Crystal record: Mo3Fe3Sn2 (Amm2)

The starting structure is that of Mn3Sn (P6_3/mmc), with Mn replaced by equal parts of Mo and Fe in one ordered arrangement.

Structure relaxed by PBEsol in the program GPAW. Relaxed separately: the machine-learned potential MACE-MPA-0.

Computing times, on virtual CPUs of a shared server
Method | k-points | One run
PBEsol (GPAW) | 9×8×8 | 7.4 min on 8 CPUs
MACE-MPA-0 | n/a | under 1 s on 1 CPU
One run is the wall time to compute the 8-atom cell from scratch, at fixed geometry with those k-points, plus any analysis of its bands, orbitals and charges, which differs between methods.

The density of states is a broadened average over interpolated bands, and can be 20% or more from the value at the Fermi level itself. The spins were started parallel, and another order may lie lower. The k-mesh alone can make changes of about 3% in the density of states, so its trend here is hardly resolved.

Property | PBEsol | MACE-MPA-0
Formation energy (eV/atom) | 0.140 | 0.188
Spin moment per atom (μB) | 0.87 | n/a
Volume per atom (Å³) | 15.17 | 15.57
Density of states at E_F (states/eV per atom) | 0.64 | n/a

It has no band gap in PBEsol, and the states at the Fermi level are mainly Fe d and Mo d.

At 0 K, MACE-MPA-0 finds almost no stiffness against one strain. In PBEsol it is unstable against its elements.

The crystal is orthorhombic (Amm2). Its primitive cell in extended XYZ format, in Å:
8
Lattice="0 0 -4.4652 4.9326 2.7543 0 4.9326 -2.7543 0" pbc="T T T"
Fe 1.482 0 0
Fe 5.719 1.528 -2.233
Fe 5.719 -1.528 -2.233
Mo 4.208 -1.432 0
Mo 4.208 1.432 0
Mo 8.328 0 -2.233
Sn 3.216 0 -2.233
Sn 6.583 0 0